Crystal record: Li4Au3Cu3Ge2 (Cm)

The starting structure is that of Li2Cu3Ge (R-3m), with half of the Cu replaced by Au in one ordered arrangement.

Method
Structure relaxed by PBE in the program GPAW. Relaxed separately: the machine-learned potential PET-MAD-S 1.6.

Computing times, on virtual CPUs of a shared server
Method | k-points | One run
PBE (GPAW) | 7×7×4 | 1.8 min on 8 CPUs
PET-MAD-S 1.6 | n/a | 1.1 s on 1 CPU
One run is the wall time to compute the 12-atom cell from scratch, at fixed geometry with those k-points, plus any analysis of its bands, orbitals and charges, which differs between methods.

The density of states is a broadened average over interpolated bands, and can be 20% or more from the value at the Fermi level itself. The k-mesh alone can make changes of about 3% in the density of states, so its trend here is hardly resolved.

Structure
The crystal is monoclinic (Cm). Its primitive cell in fractional coordinates:
a, b, c = 5.103, 5.103, 9.151 Å; α, β, γ = 107.37°, 107.37°, 64.63°
Li 0.9417 0.9417 0.3087
Li 0.5606 0.5606 0.183
Li 0.438 0.438 0.8194
Li 0.0551 0.0551 0.69
Cu 0.006 0.4982 0.0109
Cu 0.4982 0.006 0.0109
Cu 0.2605 0.2605 0.2396
Ge 0.0028 0.0028 0.0132
Ge 0.501 0.501 0.4907
Au 0.5 0.9994 0.4856
Au 0.9994 0.5 0.4856
Au 0.7366 0.7366 0.7625

Stability
At 0 K, PET-MAD-S 1.6 finds no imaginary vibration in a supercell of 48 atoms.

Properties
Property | Method and value
Formation energy (eV/atom) | PBE gives −0.253, PET-MAD-S 1.6 gives −0.234
Volume per atom (Å³) | PBE gives 16.78, PET-MAD-S 1.6 gives 16.13
Bulk modulus (GPa) | PET-MAD-S 1.6 gives 78
Density of states within 0.4 eV of E_F (states/eV per atom) | PBE gives 0.31

It has no band gap in PBE.